Relaxed structures: VIrO4

Films of VIrO4 with (100) faces were cut to different thicknesses. Each has the bulk's composition, and bare surfaces. Indices refer to the conventional cell of the ordered crystal (Cmmm). On the tetragonal axes of the simpler crystal in which V and Ir aren't told apart, (100) is of the type {110}. The in-plane lattice was held at the bulk's, and all atoms relaxed.

VIrO4 (Cmmm), relaxed in LDA (VASP):
{"group": "Cmmm", "cell": {"a": 6.341, "b": 6.357, "c": 2.966}, "sites": [["Ir", "2c", 0, 0.5, 0.5], ["O", "4g", 0.2045, 0.5, 0], ["O", "4j", 0, 0.1917, 0.5], ["V", "2a", 0, 0, 0]]}

The (100) surface of VIrO4 (Cmmm), 6.3 Å film, relaxed in LDA (VASP):
12
Lattice="6.3569 0 0 0 2.9653 0 0 0 18.6941" pbc="T T F"
O 0 0 6.358
Ir 0 1.483 7.574
O 1.989 1.483 7.644
O 4.368 1.483 7.644
V 3.178 0 7.972
O 0 0 8.996
O 3.178 0 9.698
V 0 0 10.723
O 1.19 1.483 11.05
Ir 3.178 1.483 11.12
O 5.167 1.483 11.05
O 3.178 0 12.336

The (100) surface of VIrO4 (Cmmm), 9.4 Å film, relaxed in LDA (VASP):
18
Lattice="6.3569 0 0 0 2.9653 0 0 0 21.8427" pbc="T T F"
O 0 0 6.461
O 1.985 1.483 7.623
O 4.372 1.483 7.623
Ir 0 1.483 7.677
V 3.178 0 7.874
O 0 0 9.025
O 3.178 0 9.612
V 0 0 10.921
O 1.212 1.483 10.921
Ir 3.178 1.483 10.921
O 5.145 1.483 10.921
O 3.178 0 12.23
O 0 0 12.818
V 3.178 0 13.969
Ir 0 1.483 14.166
O 1.985 1.483 14.219
O 4.372 1.483 14.219
O 0 0 15.382

The (100) surface of VIrO4 (Cmmm), 12.6 Å film, relaxed in LDA (VASP):
24
Lattice="6.3569 0 0 0 2.9653 0 0 0 24.9913" pbc="T T F"
O 0 0 6.381
Ir 0 1.483 7.593
O 1.986 1.483 7.605
O 4.371 1.483 7.605
V 3.178 0 7.903
O 0 0 8.967
O 3.178 0 9.642
V 0 0 10.795
O 1.216 1.483 10.889
O 5.141 1.483 10.889
Ir 3.178 1.483 10.988
O 3.178 0 12.258
O 0 0 12.733
Ir 0 1.483 14.003
O 1.963 1.483 14.103
O 4.394 1.483 14.103
V 3.178 0 14.196
O 0 0 15.349
O 3.178 0 16.024
V 0 0 17.088
O 1.193 1.483 17.387
Ir 3.178 1.483 17.399
O 5.164 1.483 17.387
O 3.178 0 18.611
